Relaxed structures: NbWV2S8

In NbWV2S8, the spins of the V atoms were started parallel, alternating in sign from one plane of V to the next, or absent. The atoms, the lattice and the sizes of the moments relaxed in each state.

NbWV2S8 (P-6m2), spins alternating (0001) planes, relaxed in PBE+D3(BJ) (VASP):
{"group": "P-6m2", "cell": {"a": 3.185, "c": 23.599}, "sites": [["Nb", "1a", 0, 0, 0], ["S", "2g", 0, 0, 0.1875], ["S", "2g", 0, 0, 0.3122], ["S", "2h", "1/3", "2/3", 0.0681], ["S", "2h", "1/3", "2/3", 0.4338], ["V", "2h", "1/3", "2/3", 0.2497], ["W", "1b", 0, 0, 0.5]]}

NbWV2S8 (P-6m2), no spin, relaxed in PBE+D3(BJ) (VASP):
{"group": "P-6m2", "cell": {"a": 3.179, "c": 23.542}, "sites": [["Nb", "1e", "2/3", "1/3", 0], ["S", "2h", "1/3", "2/3", 0.0683], ["S", "2h", "1/3", "2/3", 0.4336], ["S", "2i", "2/3", "1/3", 0.1879], ["S", "2i", "2/3", "1/3", 0.3122], ["V", "2h", "1/3", "2/3", 0.25], ["W", "1f", "2/3", "1/3", 0.5]]}
